Relaxed structures: ScNi2Zn

One point defect at a time was put into ScNi2Zn: Sc vacancy; Ni vacancy; Zn-on-Ni antisite. The perfect cell has 32 atoms. Its lattice was held, and the atoms relaxed.

ScNi2Zn (P4/mmm), relaxed in r2SCAN:
{"group": "P4/mmm", "cell": {"a": 3.126, "c": 5.549}, "sites": [["Ni", "2g", 0, 0, 0.2746], ["Sc", "1c", 0.5, 0.5, 0], ["Zn", "1d", 0.5, 0.5, 0.5]]}

ScNi2Zn (P4/mmm), relaxed in PBEsol:
{"group": "P4/mmm", "cell": {"a": 3.11, "c": 5.511}, "sites": [["Ni", "2g", 0, 0, 0.2732], ["Sc", "1c", 0.5, 0.5, 0], ["Zn", "1d", 0.5, 0.5, 0.5]]}

A neutral Sc vacancy in ScNi2Zn (P4/mmm), 32-atom cell, relaxed in r2SCAN:
{"group": "I4/mmm", "cell": {"a": 8.842, "c": 11.098}, "sites": [["Ni", "16n", 0, 0.249, 0.3658], ["Ni", "16n", 0, 0.2545, 0.1414], ["Sc", "2b", 0, 0, 0.5], ["Sc", "4c", 0, 0.5, 0], ["Sc", "8h", 0.2388, 0.2388, 0], ["Zn", "4d", 0, 0.5, 0.25], ["Zn", "4e", 0, 0, 0.2367], ["Zn", "8f", 0.25, 0.25, 0.25]]}

A neutral Sc vacancy in ScNi2Zn (P4/mmm), 32-atom cell, relaxed in PBEsol:
{"group": "I4/mmm", "cell": {"a": 8.797, "c": 11.023}, "sites": [["Ni", "16n", 0, 0.2489, 0.3662], ["Ni", "16n", 0, 0.2539, 0.1399], ["Sc", "2b", 0, 0, 0.5], ["Sc", "4c", 0, 0.5, 0], ["Sc", "8h", 0.2396, 0.2396, 0], ["Zn", "4d", 0, 0.5, 0.25], ["Zn", "4e", 0, 0, 0.2372], ["Zn", "8f", 0.25, 0.25, 0.25]]}

A neutral Ni vacancy in ScNi2Zn (P4/mmm), 32-atom cell, relaxed in r2SCAN:
{"group": "I4mm", "cell": {"a": 8.842, "c": 11.098}, "sites": [["Ni", "2a", 0, 0, 0.1335], ["Ni", "2a", 0, 0, 0.6422], ["Ni", "2a", 0, 0, 0.8645], ["Ni", "4b", 0, 0.5, 0.1356], ["Ni", "4b", 0, 0.5, 0.3614], ["Ni", "8c", 0.2486, 0.2486, 0.8624], ["Ni", "8c", 0.249, 0.249, 0.1376], ["Sc", "8d", 0, 0.2471, 0.4995], ["Sc", "8d", 0, 0.251, 0.0005], ["Zn", "8d", 0, 0.2437, 0.251], ["Zn", "8d", 0, 0.2509, 0.7496]]}

A neutral Ni vacancy in ScNi2Zn (P4/mmm), 32-atom cell, relaxed in PBEsol:
{"group": "I4mm", "cell": {"a": 8.797, "c": 11.023}, "sites": [["Ni", "2a", 0, 0, 0.1324], ["Ni", "2a", 0, 0, 0.642], ["Ni", "2a", 0, 0, 0.8653], ["Ni", "4b", 0, 0.5, 0.1349], ["Ni", "4b", 0, 0.5, 0.3621], ["Ni", "8c", 0.2485, 0.2485, 0.8632], ["Ni", "8c", 0.2491, 0.2491, 0.1369], ["Sc", "8d", 0, 0.247, 0.4994], ["Sc", "8d", 0, 0.2512, 0.0005], ["Zn", "8d", 0, 0.243, 0.2511], ["Zn", "8d", 0, 0.251, 0.7496]]}

A neutral Zn-on-Ni antisite in ScNi2Zn (P4/mmm), 32-atom cell, relaxed in r2SCAN:
{"group": "I4mm", "cell": {"a": 8.842, "c": 11.098}, "sites": [["Ni", "2a", 0, 0, 0.133], ["Ni", "2a", 0, 0, 0.6381], ["Ni", "2a", 0, 0, 0.8608], ["Ni", "4b", 0, 0.5, 0.1363], ["Ni", "4b", 0, 0.5, 0.3643], ["Ni", "8c", 0.2487, 0.2487, 0.3633], ["Ni", "8c", 0.2496, 0.2496, 0.1379], ["Sc", "8d", 0, 0.2485, 0.9995], ["Sc", "8d", 0, 0.2538, 0.503], ["Zn", "2a", 0, 0, 0.3538], ["Zn", "8d", 0, 0.2501, 0.751], ["Zn", "8d", 0, 0.2571, 0.2486]]}

A neutral Zn-on-Ni antisite in ScNi2Zn (P4/mmm), 32-atom cell, relaxed in PBEsol:
{"group": "I4mm", "cell": {"a": 8.797, "c": 11.023}, "sites": [["Ni", "2a", 0, 0, 0.1326], ["Ni", "2a", 0, 0, 0.637], ["Ni", "2a", 0, 0, 0.8616], ["Ni", "4b", 0, 0.5, 0.1358], ["Ni", "4b", 0, 0.5, 0.3648], ["Ni", "8c", 0.2487, 0.2487, 0.364], ["Ni", "8c", 0.2496, 0.2496, 0.1372], ["Sc", "8d", 0, 0.2486, 0.9995], ["Sc", "8d", 0, 0.254, 0.5029], ["Zn", "2a", 0, 0, 0.355], ["Zn", "8d", 0, 0.2499, 0.7509], ["Zn", "8d", 0, 0.2567, 0.2487]]}
